Relaxed structures: CdZnTe2

Biaxial strain was applied to CdZnTe2 in the (001) plane. Positive strain is tensile. Indices refer to the conventional cell of the ordered crystal (Cm). On the hexagonal axes of the simpler crystal in which Zn and Cd aren't told apart, (001) is of the type {10-11}. The atoms and the rest of the lattice relaxed, so that the only stress is the imposed one.

CdZnTe2 (Cm), -3% biaxial strain in the (001) plane, relaxed in r2SCAN (VASP):
{"group": "Cm", "cell": {"a": 16.071, "b": 4.324, "c": 7.873, "beta": 115.73}, "sites": [["Cd", "2a", 0.0034, 0.5, 0.1635], ["Cd", "2a", 0.2466, 0.5, 0.077], ["Te", "2a", 0.1797, 0, 0.8281], ["Te", "2a", 0.1955, 0.5, 0.3756], ["Te", "2a", 0.4363, 0, 0.7664], ["Te", "2a", 0.4379, 0.5, 0.2918], ["Zn", "2a", 0.2535, 0, 0.5862], ["Zn", "2a", 0.4972, 0.5, 0.6613]]}

CdZnTe2 (Cm), -3% biaxial strain in the (001) plane, relaxed in PBEsol (VASP):
{"group": "Cm", "cell": {"a": 15.931, "b": 4.29, "c": 7.808, "beta": 115.75}, "sites": [["Cd", "2a", 0.0036, 0.5, 0.1634], ["Cd", "2a", 0.2467, 0.5, 0.0768], ["Te", "2a", 0.1797, 0, 0.8286], ["Te", "2a", 0.1957, 0.5, 0.3754], ["Te", "2a", 0.4363, 0, 0.7668], ["Te", "2a", 0.438, 0.5, 0.2913], ["Zn", "2a", 0.2532, 0, 0.5865], ["Zn", "2a", 0.4969, 0.5, 0.6612]]}

CdZnTe2 (Cm), -1.5% biaxial strain in the (001) plane, relaxed in r2SCAN (VASP):
{"group": "Cm", "cell": {"a": 16.319, "b": 4.391, "c": 7.821, "beta": 116.6}, "sites": [["Cd", "2a", 0.004, 0.5, 0.1669], ["Cd", "2a", 0.2466, 0.5, 0.0768], ["Te", "2a", 0.1792, 0, 0.8285], ["Te", "2a", 0.1958, 0.5, 0.3765], ["Te", "2a", 0.4364, 0, 0.7637], ["Te", "2a", 0.4378, 0.5, 0.2878], ["Zn", "2a", 0.2535, 0, 0.5875], ["Zn", "2a", 0.4969, 0.5, 0.6622]]}

CdZnTe2 (Cm), -1.5% biaxial strain in the (001) plane, relaxed in PBEsol (VASP):
{"group": "Cm", "cell": {"a": 16.178, "b": 4.356, "c": 7.75, "beta": 116.62}, "sites": [["Cd", "2a", 0.0042, 0.5, 0.167], ["Cd", "2a", 0.2462, 0.5, 0.0767], ["Te", "2a", 0.1791, 0, 0.8289], ["Te", "2a", 0.1959, 0.5, 0.3768], ["Te", "2a", 0.4366, 0, 0.7641], ["Te", "2a", 0.4376, 0.5, 0.2866], ["Zn", "2a", 0.2536, 0, 0.5883], ["Zn", "2a", 0.4967, 0.5, 0.6615]]}

CdZnTe2 (Cm), +1.5% biaxial strain in the (001) plane, relaxed in r2SCAN (VASP):
{"group": "Cm", "cell": {"a": 16.564, "b": 4.525, "c": 7.715, "beta": 116.7}, "sites": [["Cd", "2a", 0.0045, 0.5, 0.8369], ["Cd", "2a", 0.246, 0.5, 0.4135], ["Te", "2a", 0.1789, 0, 0.5267], ["Te", "2a", 0.1958, 0.5, 0.0114], ["Te", "2a", 0.4366, 0, 0.1164], ["Te", "2a", 0.4372, 0.5, 0.5963], ["Zn", "2a", 0.2542, 0, 0.9174], ["Zn", "2a", 0.4967, 0.5, 0.3314]]}

CdZnTe2 (Cm), +1.5% biaxial strain in the (001) plane, relaxed in PBEsol (VASP):
{"group": "Cm", "cell": {"a": 16.399, "b": 4.489, "c": 7.639, "beta": 116.61}, "sites": [["Cd", "2a", 0.254, 0, 0.5873], ["Cd", "2a", 0.4953, 0, 0.1619], ["Te", "2a", 0.0629, 0, 0.402], ["Te", "2a", 0.0634, 0.5, 0.8826], ["Te", "2a", 0.3041, 0, 0.9893], ["Te", "2a", 0.3212, 0.5, 0.4745], ["Zn", "2a", 0.0034, 0, 0.6682], ["Zn", "2a", 0.2457, 0.5, 0.0842]]}

CdZnTe2 (Cm), +3% biaxial strain in the (001) plane, relaxed in r2SCAN (VASP):
{"group": "Cm", "cell": {"a": 16.439, "b": 4.592, "c": 7.66, "beta": 115.11}, "sites": [["Cd", "2a", 0.0051, 0.5, 0.8372], ["Cd", "2a", 0.2464, 0.5, 0.4117], ["Te", "2a", 0.1786, 0, 0.5234], ["Te", "2a", 0.1962, 0.5, 0.0087], ["Te", "2a", 0.4361, 0, 0.1209], ["Te", "2a", 0.4371, 0.5, 0.6025], ["Zn", "2a", 0.2543, 0, 0.9136], ["Zn", "2a", 0.4963, 0.5, 0.332]]}

CdZnTe2 (Cm), +3% biaxial strain in the (001) plane, relaxed in PBEsol (VASP):
{"group": "Cm", "cell": {"a": 16.271, "b": 4.555, "c": 7.584, "beta": 115.01}, "sites": [["Cd", "2a", 0.0048, 0.5, 0.8367], ["Cd", "2a", 0.246, 0.5, 0.4107], ["Te", "2a", 0.1788, 0, 0.5234], ["Te", "2a", 0.196, 0.5, 0.008], ["Te", "2a", 0.4364, 0, 0.1217], ["Te", "2a", 0.4368, 0.5, 0.603], ["Zn", "2a", 0.2546, 0, 0.9141], ["Zn", "2a", 0.4966, 0.5, 0.3323]]}

CdZnTe2 (Cm), +3% biaxial strain in the (001) plane, other dimensions held, relaxed in r2SCAN (VASP):
{"group": "Cm", "cell": {"a": 16.842, "b": 4.592, "c": 7.818, "beta": 116.74}, "sites": [["Cd", "2a", 0.0043, 0.5, 0.8369], ["Cd", "2a", 0.2466, 0.5, 0.4136], ["Te", "2a", 0.1793, 0, 0.5259], ["Te", "2a", 0.1954, 0.5, 0.011], ["Te", "2a", 0.4363, 0, 0.1161], ["Te", "2a", 0.4375, 0.5, 0.5968], ["Zn", "2a", 0.2537, 0, 0.9167], ["Zn", "2a", 0.497, 0.5, 0.3329]]}

CdZnTe2 (Cm), +3% biaxial strain in the (001) plane, other dimensions held, relaxed in PBEsol (VASP):
{"group": "Cm", "cell": {"a": 16.685, "b": 4.555, "c": 7.744, "beta": 116.68}, "sites": [["Cd", "2a", 0.0042, 0.5, 0.8371], ["Cd", "2a", 0.2466, 0.5, 0.4136], ["Te", "2a", 0.1793, 0, 0.5257], ["Te", "2a", 0.1953, 0.5, 0.011], ["Te", "2a", 0.4364, 0, 0.1164], ["Te", "2a", 0.4374, 0.5, 0.5973], ["Zn", "2a", 0.2538, 0, 0.9165], ["Zn", "2a", 0.497, 0.5, 0.3324]]}
